Relaxed structures: InGaAl3Sb5

Biaxial strain was applied to InGaAl3Sb5 in the (001) plane. Positive strain is tensile. Indices refer to the conventional cell of the ordered crystal (Cm). The atoms and the rest of the lattice relaxed, so that the only stress is the imposed one.

InGaAl3Sb5 (Cm), relaxed in PBEsol (VASP):
{"group": "Cm", "cell": {"a": 22.859, "b": 4.405, "c": 6.223, "beta": 105.77}, "sites": [["Al", "2a", 0.202, 0, 0.2033], ["Al", "2a", 0.3025, 0.5, 0.8024], ["Al", "2a", 0.3982, 0, 0.3974], ["Ga", "2a", 0.4975, 0.5, 0.9978], ["In", "2a", 0.0996, 0.5, 0.5991], ["Sb", "2a", 0.0993, 0, 0.8733], ["Sb", "2a", 0.2052, 0.5, 0.4495], ["Sb", "2a", 0.2999, 0, 0.0454], ["Sb", "2a", 0.4007, 0.5, 0.646], ["Sb", "2a", 0.495, 0, 0.2358]]}

InGaAl3Sb5 (Cm), relaxed in GAM (VASP):
{"group": "Cm", "cell": {"a": 23.41, "b": 4.508, "c": 6.371, "beta": 105.78}, "sites": [["Al", "2a", 0.1027, 0.5, 0.6043], ["Al", "2a", 0.1979, 0, 0.1998], ["Al", "2a", 0.2969, 0.5, 0.7964], ["Ga", "2a", 0.0031, 0, 0.0019], ["In", "2a", 0.3996, 0, 0.3979], ["Sb", "2a", 0.0058, 0.5, 0.7601], ["Sb", "2a", 0.1007, 0, 0.3579], ["Sb", "2a", 0.2, 0.5, 0.9569], ["Sb", "2a", 0.294, 0, 0.5528], ["Sb", "2a", 0.3995, 0.5, 0.122]]}

InGaAl3Sb5 (Cm), -0.8% biaxial strain in the (001) plane, relaxed in r2SCAN (VASP):
{"group": "Cm", "cell": {"a": 22.754, "b": 4.382, "c": 6.289, "beta": 105.73}, "sites": [["Al", "2a", 0.102, 0.5, 0.6028], ["Al", "2a", 0.1977, 0, 0.198], ["Al", "2a", 0.2979, 0.5, 0.7966], ["Ga", "2a", 0.0026, 0, 0.0025], ["In", "2a", 0.4005, 0, 0.4011], ["Sb", "2a", 0.0051, 0.5, 0.7641], ["Sb", "2a", 0.0994, 0, 0.3542], ["Sb", "2a", 0.2, 0.5, 0.9546], ["Sb", "2a", 0.2945, 0, 0.5505], ["Sb", "2a", 0.4003, 0.5, 0.1256]]}

InGaAl3Sb5 (Cm), -0.8% biaxial strain in the (001) plane, relaxed in PBEsol (VASP):
{"group": "Cm", "cell": {"a": 22.676, "b": 4.37, "c": 6.268, "beta": 105.72}, "sites": [["Al", "2a", 0.1019, 0.5, 0.6026], ["Al", "2a", 0.1976, 0, 0.1977], ["Al", "2a", 0.2981, 0.5, 0.7967], ["Ga", "2a", 0.0025, 0, 0.0024], ["In", "2a", 0.4006, 0, 0.4013], ["Sb", "2a", 0.005, 0.5, 0.7644], ["Sb", "2a", 0.0991, 0, 0.3537], ["Sb", "2a", 0.2, 0.5, 0.9544], ["Sb", "2a", 0.2947, 0, 0.5502], ["Sb", "2a", 0.4005, 0.5, 0.1267]]}

InGaAl3Sb5 (Cm), -0.8% biaxial strain in the (001) plane, relaxed in GAM (VASP):
{"group": "Cm", "cell": {"a": 23.221, "b": 4.472, "c": 6.409, "beta": 105.72}, "sites": [["Al", "2a", 0.1027, 0.5, 0.6042], ["Al", "2a", 0.198, 0, 0.1996], ["Al", "2a", 0.2969, 0.5, 0.7963], ["Ga", "2a", 0.0031, 0, 0.0022], ["In", "2a", 0.3998, 0, 0.3985], ["Sb", "2a", 0.0058, 0.5, 0.7604], ["Sb", "2a", 0.1006, 0, 0.3576], ["Sb", "2a", 0.1999, 0.5, 0.9567], ["Sb", "2a", 0.2939, 0, 0.5525], ["Sb", "2a", 0.3993, 0.5, 0.1221]]}

InGaAl3Sb5 (Cm), +0.8% biaxial strain in the (001) plane, relaxed in r2SCAN (VASP):
{"group": "Cm", "cell": {"a": 23.069, "b": 4.452, "c": 6.203, "beta": 105.35}, "sites": [["Al", "2a", 0.1017, 0.5, 0.6006], ["Al", "2a", 0.1975, 0, 0.1969], ["Al", "2a", 0.2978, 0.5, 0.7988], ["Ga", "2a", 0.0025, 0, 0.0029], ["In", "2a", 0.4001, 0, 0.4001], ["Sb", "2a", 0.0052, 0.5, 0.2466], ["Sb", "2a", 0.0996, 0, 0.8445], ["Sb", "2a", 0.2002, 0.5, 0.4454], ["Sb", "2a", 0.2948, 0, 0.0384], ["Sb", "2a", 0.4006, 0.5, 0.6757]]}

InGaAl3Sb5 (Cm), +0.8% biaxial strain in the (001) plane, relaxed in PBEsol (VASP):
{"group": "Cm", "cell": {"a": 22.989, "b": 4.44, "c": 6.177, "beta": 105.34}, "sites": [["Al", "2a", 0.1017, 0.5, 0.6008], ["Al", "2a", 0.1974, 0, 0.1971], ["Al", "2a", 0.298, 0.5, 0.7991], ["Ga", "2a", 0.0024, 0, 0.0029], ["In", "2a", 0.4002, 0, 0.4], ["Sb", "2a", 0.005, 0.5, 0.246], ["Sb", "2a", 0.0994, 0, 0.8445], ["Sb", "2a", 0.2002, 0.5, 0.4456], ["Sb", "2a", 0.295, 0, 0.039], ["Sb", "2a", 0.4008, 0.5, 0.675]]}

InGaAl3Sb5 (Cm), +0.8% biaxial strain in the (001) plane, relaxed in GAM (VASP):
{"group": "Cm", "cell": {"a": 23.542, "b": 4.544, "c": 6.335, "beta": 105.36}, "sites": [["Al", "2a", 0.1026, 0.5, 0.6008], ["Al", "2a", 0.1978, 0, 0.1957], ["Al", "2a", 0.2968, 0.5, 0.7971], ["Ga", "2a", 0.003, 0, 0.0045], ["In", "2a", 0.3995, 0, 0.4015], ["Sb", "2a", 0.0058, 0.5, 0.2518], ["Sb", "2a", 0.1008, 0, 0.8434], ["Sb", "2a", 0.2, 0.5, 0.4429], ["Sb", "2a", 0.2941, 0, 0.0351], ["Sb", "2a", 0.3995, 0.5, 0.6772]]}

InGaAl3Sb5 (Cm), +1.6% biaxial strain in the (001) plane, relaxed in r2SCAN (VASP):
{"group": "Cm", "cell": {"a": 23.198, "b": 4.488, "c": 6.16, "beta": 104.88}, "sites": [["Al", "2a", 0.1016, 0.5, 0.6004], ["Al", "2a", 0.1974, 0, 0.1968], ["Al", "2a", 0.2977, 0.5, 0.7986], ["Ga", "2a", 0.0024, 0, 0.003], ["In", "2a", 0.4, 0, 0.4002], ["Sb", "2a", 0.0052, 0.5, 0.2469], ["Sb", "2a", 0.0997, 0, 0.8445], ["Sb", "2a", 0.2002, 0.5, 0.4454], ["Sb", "2a", 0.2949, 0, 0.0383], ["Sb", "2a", 0.4007, 0.5, 0.6759]]}

InGaAl3Sb5 (Cm), +1.6% biaxial strain in the (001) plane, relaxed in PBEsol (VASP):
{"group": "Cm", "cell": {"a": 23.117, "b": 4.475, "c": 6.131, "beta": 104.86}, "sites": [["Al", "2a", 0.1016, 0.5, 0.6005], ["Al", "2a", 0.1973, 0, 0.1969], ["Al", "2a", 0.2979, 0.5, 0.7989], ["Ga", "2a", 0.0023, 0, 0.003], ["In", "2a", 0.4, 0, 0.4002], ["Sb", "2a", 0.0049, 0.5, 0.2461], ["Sb", "2a", 0.0996, 0, 0.8444], ["Sb", "2a", 0.2003, 0.5, 0.4456], ["Sb", "2a", 0.2951, 0, 0.039], ["Sb", "2a", 0.4009, 0.5, 0.6754]]}

InGaAl3Sb5 (Cm), +1.6% biaxial strain in the (001) plane, relaxed in GAM (VASP):
{"group": "Cm", "cell": {"a": 23.673, "b": 4.58, "c": 6.298, "beta": 104.91}, "sites": [["Al", "2a", 0.1025, 0.5, 0.6006], ["Al", "2a", 0.1977, 0, 0.1954], ["Al", "2a", 0.2967, 0.5, 0.7969], ["Ga", "2a", 0.003, 0, 0.0048], ["In", "2a", 0.3994, 0, 0.4018], ["Sb", "2a", 0.0059, 0.5, 0.2521], ["Sb", "2a", 0.1009, 0, 0.8433], ["Sb", "2a", 0.2001, 0.5, 0.4427], ["Sb", "2a", 0.2942, 0, 0.035], ["Sb", "2a", 0.3996, 0.5, 0.6775]]}

InGaAl3Sb5 (Cm), +1.6% biaxial strain in the (001) plane, other dimensions held, relaxed in r2SCAN (VASP):
{"group": "Cm", "cell": {"a": 23.211, "b": 4.488, "c": 6.254, "beta": 105.18}, "sites": [["Al", "2a", 0.1016, 0.5, 0.6004], ["Al", "2a", 0.1976, 0, 0.1968], ["Al", "2a", 0.2977, 0.5, 0.7987], ["Ga", "2a", 0.0024, 0, 0.0029], ["In", "2a", 0.4, 0, 0.4006], ["Sb", "2a", 0.0051, 0.5, 0.2467], ["Sb", "2a", 0.0998, 0, 0.8446], ["Sb", "2a", 0.2002, 0.5, 0.4453], ["Sb", "2a", 0.2949, 0, 0.0384], ["Sb", "2a", 0.4006, 0.5, 0.6754]]}

InGaAl3Sb5 (Cm), +1.6% biaxial strain in the (001) plane, other dimensions held, relaxed in PBEsol (VASP):
{"group": "Cm", "cell": {"a": 23.131, "b": 4.475, "c": 6.23, "beta": 105.18}, "sites": [["Al", "2a", 0.1015, 0.5, 0.6005], ["Al", "2a", 0.1975, 0, 0.1971], ["Al", "2a", 0.2978, 0.5, 0.799], ["Ga", "2a", 0.0023, 0, 0.0029], ["In", "2a", 0.4001, 0, 0.4005], ["Sb", "2a", 0.0049, 0.5, 0.246], ["Sb", "2a", 0.0996, 0, 0.8447], ["Sb", "2a", 0.2002, 0.5, 0.4456], ["Sb", "2a", 0.2951, 0, 0.0391], ["Sb", "2a", 0.4008, 0.5, 0.6748]]}

InGaAl3Sb5 (Cm), +1.6% biaxial strain in the (001) plane, other dimensions held, relaxed in GAM (VASP):
{"group": "Cm", "cell": {"a": 23.684, "b": 4.58, "c": 6.378, "beta": 105.16}, "sites": [["Al", "2a", 0.1025, 0.5, 0.6006], ["Al", "2a", 0.1978, 0, 0.1955], ["Al", "2a", 0.2967, 0.5, 0.7969], ["Ga", "2a", 0.003, 0, 0.0047], ["In", "2a", 0.3994, 0, 0.402], ["Sb", "2a", 0.0059, 0.5, 0.252], ["Sb", "2a", 0.101, 0, 0.8434], ["Sb", "2a", 0.2001, 0.5, 0.4427], ["Sb", "2a", 0.2942, 0, 0.035], ["Sb", "2a", 0.3995, 0.5, 0.6771]]}
